Crystal record: TiReTe4 (P-3m1)

This crystal was derived from MoReS4 (P-3m1; itself made from MoS2 by substitution) by replacing Mo by Ti, then replacing S by Te.

VASP relaxed the cell in rev-vdW-DF2, with PBE PAW potentials (Ti_sv, Te, Re), a 450 eV cutoff, Gaussian smearing of 0.1 eV.

Computing times, on virtual CPUs of a shared Intel Xeon server
Method | k-points | One run
rev-vdW-DF2 (VASP) | 9×9×1 | 3.2 min on 8 CPUs
One run is the wall time to compute the 12-atom cell from scratch, at fixed geometry with those k-points, plus any analysis of its bands, orbitals and charges, which differs between methods.

A machine-learned potential finds that this structure, once disturbed, distorts and gains at least 38 meV per atom. The density of states is a broadened average over interpolated bands, and can be 20% or more from the value at the Fermi level itself.

The crystal is trigonal (P-3m1). Its primitive cell in fractional coordinates:
a, b, c = 3.694, 3.694, 26.784 Å; α, β, γ = 90°, 90°, 120°
Te 0.6667 0.3333 0.0613
Te 0.3333 0.6667 0.9387
Te 0.6667 0.3333 0.1942
Te 0.3333 0.6667 0.8058
Te 0.6667 0.3333 0.5617
Te 0.3333 0.6667 0.4383
Te 0.6667 0.3333 0.6866
Te 0.3333 0.6667 0.3134
Ti 0.6667 0.3333 0.8726
Ti 0.3333 0.6667 0.1274
Re 0.6667 0.3333 0.3763
Re 0.3333 0.6667 0.6237

Method | Formation energy (eV/atom) | Volume per atom (Å³) | Density of states within 0.4 eV of E_F (states/eV per atom)
rev-vdW-DF2 | −0.205 | 26.38 | 0.70

It has no band gap in rev-vdW-DF2, and the states at the Fermi level are mainly Re d and Ti d.